Relaxed structures: EuGaO3

A uniaxial stress strained EuGaO3 along [100]. Positive strain is tensile. Indices refer to the conventional cell of the ordered crystal (C2/m). The atoms and the rest of the lattice relaxed, so that the only stress is the imposed one.

EuGaO3 (C2/m), -1.6% uniaxial strain along [100], spin-polarized, relaxed in PBEsol:
{"group": "C2/m", "cell": {"a": 12.696, "b": 3.698, "c": 5.831, "beta": 93.02}, "sites": [["Eu", "4i", 0.1376, 0.5, 0.3775], ["Ga", "4i", 0.0703, 0, 0.8208], ["O", "4i", 0.0456, 0.5, 0.7225], ["O", "4i", 0.0943, 0, 0.1378], ["O", "4i", 0.1824, 0, 0.6162]]}

EuGaO3 (C2/m), -0.8% uniaxial strain along [100], spin-polarized, relaxed in PBEsol:
{"group": "C2/m", "cell": {"a": 12.799, "b": 3.683, "c": 5.823, "beta": 93.05}, "sites": [["Eu", "4i", 0.1378, 0.5, 0.3777], ["Ga", "4i", 0.0705, 0, 0.8207], ["O", "4i", 0.0451, 0.5, 0.7214], ["O", "4i", 0.0939, 0, 0.1381], ["O", "4i", 0.183, 0, 0.6181]]}

EuGaO3 (C2/m), +0.8% uniaxial strain along [100], spin-polarized, relaxed in PBEsol:
{"group": "C2/m", "cell": {"a": 13.005, "b": 3.652, "c": 5.806, "beta": 93.09}, "sites": [["Eu", "4i", 0.1382, 0.5, 0.3781], ["Ga", "4i", 0.071, 0, 0.8204], ["O", "4i", 0.0442, 0.5, 0.7192], ["O", "4i", 0.0935, 0, 0.1384], ["O", "4i", 0.1839, 0, 0.6214]]}

EuGaO3 (C2/m), +1.6% uniaxial strain along [100], spin-polarized, relaxed in PBEsol:
{"group": "C2/m", "cell": {"a": 13.109, "b": 3.636, "c": 5.799, "beta": 93.11}, "sites": [["Eu", "4i", 0.1384, 0.5, 0.3782], ["Ga", "4i", 0.0713, 0, 0.8203], ["O", "4i", 0.0438, 0.5, 0.7183], ["O", "4i", 0.0934, 0, 0.1384], ["O", "4i", 0.1843, 0, 0.6227]]}

EuGaO3 (C2/m), +1.6% uniaxial strain along [100], other dimensions held, spin-polarized, relaxed in PBEsol:
{"group": "C2/m", "cell": {"a": 13.109, "b": 3.667, "c": 5.814, "beta": 93.12}, "sites": [["Eu", "4i", 0.1381, 0.5, 0.3787], ["Ga", "4i", 0.0708, 0, 0.8203], ["O", "4i", 0.0443, 0.5, 0.7188], ["O", "4i", 0.0926, 0, 0.1389], ["O", "4i", 0.1836, 0, 0.6216]]}
